Relaxed structures: Hf2Ru6B

In Hf2Ru6B, one B atom in 4 was replaced by C, Cl or Ga. All runs used one cell of 36 atoms, in which the atoms and the lattice relaxed.

Hf2Ru6B (Fm-3m), relaxed in PBEsol (our DFT code):
{"group": "Fm-3m", "cell": {"a": 7.96}, "sites": [["B", "4a", 0, 0, 0], ["Hf", "8c", 0.25, 0.25, 0.25], ["Ru", "24e", 0, 0, 0.2614]]}

Hf2Ru6B (Fm-3m), relaxed in vdW-DF2 (VASP):
{"group": "Fm-3m", "cell": {"a": 8.224}, "sites": [["B", "4a", 0, 0, 0], ["Hf", "8c", 0.25, 0.25, 0.25], ["Ru", "24e", 0, 0, 0.2601]]}

Hf2Ru6B (Fm-3m), relaxed in r2SCAN+D3(BJ)-ATM (our DFT code):
{"group": "Fm-3m", "cell": {"a": 7.985}, "sites": [["B", "4a", 0, 0, 0], ["Hf", "8c", 0.25, 0.25, 0.25], ["Ru", "24e", 0, 0, 0.2612]]}

Hf2Ru6B (Fm-3m), relaxed in HSE06 (our DFT code):
{"group": "Fm-3m", "cell": {"a": 7.968}, "sites": [["B", "4a", 0, 0, 0], ["Hf", "8c", 0.25, 0.25, 0.25], ["Ru", "24e", 0, 0, 0.261]]}

C substituting for B in Hf2Ru6B (Fm-3m), 1 in 4, relaxed in r2SCAN (our DFT code):
{"group": "Pm-3m", "cell": {"a": 7.992}, "sites": [["B", "3c", 0, 0.5, 0.5], ["C", "1a", 0, 0, 0], ["Hf", "8g", 0.2508, 0.2508, 0.2508], ["Ru", "6e", 0, 0, 0.2559], ["Ru", "6f", 0.2609, 0.5, 0.5], ["Ru", "12h", 0, 0.2381, 0.5]]}

C substituting for B in Hf2Ru6B (Fm-3m), 1 in 4, relaxed in PBEsol (our DFT code):
{"group": "Pm-3m", "cell": {"a": 7.951}, "sites": [["B", "3c", 0, 0.5, 0.5], ["C", "1a", 0, 0, 0], ["Hf", "8g", 0.2508, 0.2508, 0.2508], ["Ru", "6e", 0, 0, 0.2559], ["Ru", "6f", 0.2612, 0.5, 0.5], ["Ru", "12h", 0, 0.2379, 0.5]]}

C substituting for B in Hf2Ru6B (Fm-3m), 1 in 4, relaxed in vdW-DF2 (VASP):
{"group": "Pm-3m", "cell": {"a": 8.216}, "sites": [["B", "3c", 0, 0.5, 0.5], ["C", "1a", 0, 0, 0], ["Hf", "8g", 0.2511, 0.2511, 0.2511], ["Ru", "6e", 0, 0, 0.2556], ["Ru", "6f", 0.2598, 0.5, 0.5], ["Ru", "12h", 0, 0.2392, 0.5]]}

C substituting for B in Hf2Ru6B (Fm-3m), 1 in 4, relaxed in r2SCAN+D3(BJ)-ATM (our DFT code):
{"group": "Pm-3m", "cell": {"a": 7.976}, "sites": [["B", "3c", 0, 0.5, 0.5], ["C", "1a", 0, 0, 0], ["Hf", "8g", 0.2508, 0.2508, 0.2508], ["Ru", "6e", 0, 0, 0.256], ["Ru", "6f", 0.2609, 0.5, 0.5], ["Ru", "12h", 0, 0.238, 0.5]]}

C substituting for B in Hf2Ru6B (Fm-3m), 1 in 4, relaxed in HSE06 (our DFT code):
{"group": "Pm-3m", "cell": {"a": 7.959}, "sites": [["B", "3c", 0, 0.5, 0.5], ["C", "1a", 0, 0, 0], ["Hf", "8g", 0.2507, 0.2507, 0.2507], ["Ru", "6e", 0, 0, 0.2552], ["Ru", "6f", 0.2606, 0.5, 0.5], ["Ru", "12h", 0, 0.238, 0.5]]}

Cl substituting for B in Hf2Ru6B (Fm-3m), 1 in 4, relaxed in r2SCAN (our DFT code):
{"group": "Pm-3m", "cell": {"a": 8.044}, "sites": [["B", "3c", 0, 0.5, 0.5], ["Cl", "1a", 0, 0, 0], ["Hf", "8g", 0.2553, 0.2553, 0.2553], ["Ru", "6e", 0, 0, 0.2715], ["Ru", "6f", 0.2593, 0.5, 0.5], ["Ru", "12h", 0, 0.2402, 0.5]]}

Cl substituting for B in Hf2Ru6B (Fm-3m), 1 in 4, relaxed in PBEsol (our DFT code):
{"group": "Pm-3m", "cell": {"a": 8.002}, "sites": [["B", "3c", 0, 0.5, 0.5], ["Cl", "1a", 0, 0, 0], ["Hf", "8g", 0.2548, 0.2548, 0.2548], ["Ru", "6e", 0, 0, 0.2714], ["Ru", "6f", 0.2597, 0.5, 0.5], ["Ru", "12h", 0, 0.2399, 0.5]]}

Cl substituting for B in Hf2Ru6B (Fm-3m), 1 in 4, relaxed in vdW-DF2 (VASP):
{"group": "Pm-3m", "cell": {"a": 8.281}, "sites": [["B", "3c", 0, 0.5, 0.5], ["Cl", "1a", 0, 0, 0], ["Hf", "8g", 0.2565, 0.2565, 0.2565], ["Ru", "6e", 0, 0, 0.2754], ["Ru", "6f", 0.2575, 0.5, 0.5], ["Ru", "12h", 0, 0.2414, 0.5]]}

Cl substituting for B in Hf2Ru6B (Fm-3m), 1 in 4, relaxed in r2SCAN+D3(BJ)-ATM (our DFT code):
{"group": "Pm-3m", "cell": {"a": 8.028}, "sites": [["B", "3c", 0, 0.5, 0.5], ["Cl", "1a", 0, 0, 0], ["Hf", "8g", 0.2551, 0.2551, 0.2551], ["Ru", "6e", 0, 0, 0.2714], ["Ru", "6f", 0.2595, 0.5, 0.5], ["Ru", "12h", 0, 0.2402, 0.5]]}

Cl substituting for B in Hf2Ru6B (Fm-3m), 1 in 4, relaxed in HSE06 (our DFT code):
{"group": "Pm-3m", "cell": {"a": 8.009}, "sites": [["B", "3c", 0, 0.5, 0.5], ["Cl", "1a", 0, 0, 0], ["Hf", "8g", 0.2553, 0.2553, 0.2553], ["Ru", "6e", 0, 0, 0.27], ["Ru", "6f", 0.2593, 0.5, 0.5], ["Ru", "12h", 0, 0.2405, 0.5]]}

Ga substituting for B in Hf2Ru6B (Fm-3m), 1 in 4, relaxed in r2SCAN (our DFT code):
{"group": "Pm-3m", "cell": {"a": 8.082}, "sites": [["B", "3c", 0, 0.5, 0.5], ["Ga", "1a", 0, 0, 0], ["Hf", "8g", 0.2541, 0.2541, 0.2541], ["Ru", "6e", 0, 0, 0.2898], ["Ru", "6f", 0.2587, 0.5, 0.5], ["Ru", "12h", 0, 0.2422, 0.5]]}

Ga substituting for B in Hf2Ru6B (Fm-3m), 1 in 4, relaxed in PBEsol (our DFT code):
{"group": "Pm-3m", "cell": {"a": 8.042}, "sites": [["B", "3c", 0, 0.5, 0.5], ["Ga", "1a", 0, 0, 0], ["Hf", "8g", 0.2535, 0.2535, 0.2535], ["Ru", "6e", 0, 0, 0.2899], ["Ru", "6f", 0.2593, 0.5, 0.5], ["Ru", "12h", 0, 0.242, 0.5]]}

Ga substituting for B in Hf2Ru6B (Fm-3m), 1 in 4, relaxed in vdW-DF2 (VASP):
{"group": "Pm-3m", "cell": {"a": 8.313}, "sites": [["B", "3c", 0, 0.5, 0.5], ["Ga", "1a", 0, 0, 0], ["Hf", "8g", 0.2547, 0.2547, 0.2547], ["Ru", "6e", 0, 0, 0.2903], ["Ru", "6f", 0.2573, 0.5, 0.5], ["Ru", "12h", 0, 0.2432, 0.5]]}

Ga substituting for B in Hf2Ru6B (Fm-3m), 1 in 4, relaxed in r2SCAN+D3(BJ)-ATM (our DFT code):
{"group": "Pm-3m", "cell": {"a": 8.066}, "sites": [["B", "3c", 0, 0.5, 0.5], ["Ga", "1a", 0, 0, 0], ["Hf", "8g", 0.2538, 0.2538, 0.2538], ["Ru", "6e", 0, 0, 0.2895], ["Ru", "6f", 0.259, 0.5, 0.5], ["Ru", "12h", 0, 0.2422, 0.5]]}

Ga substituting for B in Hf2Ru6B (Fm-3m), 1 in 4, relaxed in HSE06 (our DFT code):
{"group": "Pm-3m", "cell": {"a": 8.055}, "sites": [["B", "3c", 0, 0.5, 0.5], ["Ga", "1a", 0, 0, 0], ["Hf", "8g", 0.2554, 0.2554, 0.2554], ["Ru", "6e", 0, 0, 0.2909], ["Ru", "6f", 0.258, 0.5, 0.5], ["Ru", "12h", 0, 0.2417, 0.5]]}
